Relaxed structures: In2STe2

One point defect at a time was put into In2STe2: In-on-Te antisite; S interstitial. The perfect cell has 30 atoms. Its lattice was held, and the atoms relaxed.

In2STe2 (Fdd2), relaxed in PBEsol:
{"group": "Fdd2", "cell": {"a": 10.979, "b": 11.116, "c": 13.106}, "sites": [["In", "16b", 0.1202, 0.1237, 0.9999], ["S", "8a", 0, 0, 0.6463], ["Te", "16b", 0.1139, 0.1211, 0.2136]]}

A neutral In-on-Te antisite in In2STe2 (Fdd2), 30-atom cell, relaxed in PBEsol:
30
Lattice="-3.93 3.93 -6.5532 -3.93 3.93 6.5532 15.5749 7.7149 0" pbc="T T T"
S 7.809 8.31 -4.523
In -3.575 5.383 -3.784
Te 4.085 5.697 -3.779
Te 11.836 10.019 -3.769
Te 3.927 9.937 -3.628
In -1.794 7.517 -3.269
In 2.135 7.74 -3.27
In 5.831 7.867 -3.208
In 9.717 8.155 -3.07
S -0.758 3.917 -1.462
S 7.531 11.713 -1.344
Te -5.977 7.962 -0.727
Te 2.029 7.59 -0.482
Te 13.304 7.566 -0.512
Te -2.057 8.03 -0.492
Te 5.721 7.599 -0.423
Te 9.806 8.149 -0.28
In -0.231 5.861 -0.094
In -0.358 1.963 -0.036
In 0.166 9.731 -0.031
In 7.67 13.748 -0.043
In 7.999 5.938 0.117
In 7.5 9.766 0.081
S 11.5 11.386 1.78
S 4.098 3.984 1.913
Te -0.022 5.41 2.639
Te 7.428 9.845 2.875
In -1.992 3.309 3.04
In 9.649 11.572 3.28
S 4.464 7.887 5.33

A neutral S interstitial in In2STe2 (Fdd2), 30-atom cell, relaxed in PBEsol:
31
Lattice="-3.93 3.93 -6.5532 -3.93 3.93 6.5532 15.5749 7.7149 0" pbc="T T T"
S 8.21 8.807 -4.533
Te -3.689 5.884 -3.945
Te 3.18 5.813 -3.725
Te 12.345 9.92 -3.726
Te 4.161 9.951 -3.673
In 1.864 8.304 -3.238
In 5.409 7.467 -3.102
In 10.116 8.267 -3.102
S -0.023 4.009 -1.525
S 7.584 11.743 -1.297
Te -5.774 7.946 -0.659
Te -2.135 7.931 -0.659
Te 13.551 7.684 -0.423
Te 1.974 8.05 -0.422
Te 5.655 7.651 -0.308
Te 9.87 8.082 -0.308
In 0.003 1.983 -0.189
In -0.052 6.036 -0.188
In 7.942 5.986 0.06
In 7.582 9.747 0.06
In -0.159 9.876 0.078
In 7.824 13.717 0.078
S 3.87 4.871 1.937
S 11.655 10.861 1.938
S 3.385 10.859 2.019
Te -0.29 6.063 2.609
Te 7.433 9.713 2.881
In -1.905 3.758 3.116
In 1.855 4.26 3.116
In 9.73 11.359 3.315
S 4.009 7.92 5.256
